Relaxed structures: TaP

In TaP, a fraction x of the P atoms was replaced by As. Every composition used one cell of 8 atoms with 4 of these sites, and the atoms and the lattice relaxed.

TaP (Fdd2), relaxed in PBEsol (VASP):
{"group": "Fdd2", "cell": {"a": 4.684, "b": 4.685, "c": 11.27}, "sites": [["P", "8a", 0, 0, 0.8333], ["Ta", "8a", 0, 0, 0.2507]]}

Ta2AsP (Pc), relaxed in PBEsol (VASP):
{"group": "Pc", "cell": {"a": 4.773, "b": 4.773, "c": 6.19, "beta": 112.66}, "sites": [["As", "2a", 0.6627, 0.1225, 0.3313], ["P", "2a", 0.1701, 0.3727, 0.8357], ["Ta", "2a", 0.2432, 0.1313, 0.4978], ["Ta", "2a", 0.756, 0.3802, 0.9992]]}

Ta4As3P (C2), relaxed in PBEsol (VASP):
{"group": "C2", "cell": {"a": 4.814, "b": 11.508, "c": 4.814, "beta": 90.21}, "sites": [["As", "2a", 0, 0.8341, 0], ["As", "4c", 0.247, 0.0832, 0.7527], ["P", "2b", 0, 0.3321, 0.5], ["Ta", "2a", 0, 0.2537, 0], ["Ta", "2b", 0, 0.7527, 0.5], ["Ta", "4c", 0.2436, 0.4985, 0.7441]]}

TaAs (Fdd2), relaxed in PBEsol (VASP):
{"group": "Fdd2", "cell": {"a": 4.856, "b": 4.857, "c": 11.582}, "sites": [["As", "8a", 0, 0, 0.833], ["Ta", "8a", 0, 0, 0.251]]}

TaAs (Fdd2), relaxed in PBE (GPAW):
{"group": "Fdd2", "cell": {"a": 4.904, "b": 4.905, "c": 11.732}, "sites": [["As", "8a", 0, 0, 0.8331], ["Ta", "8a", 0, 0, 0.2509]]}
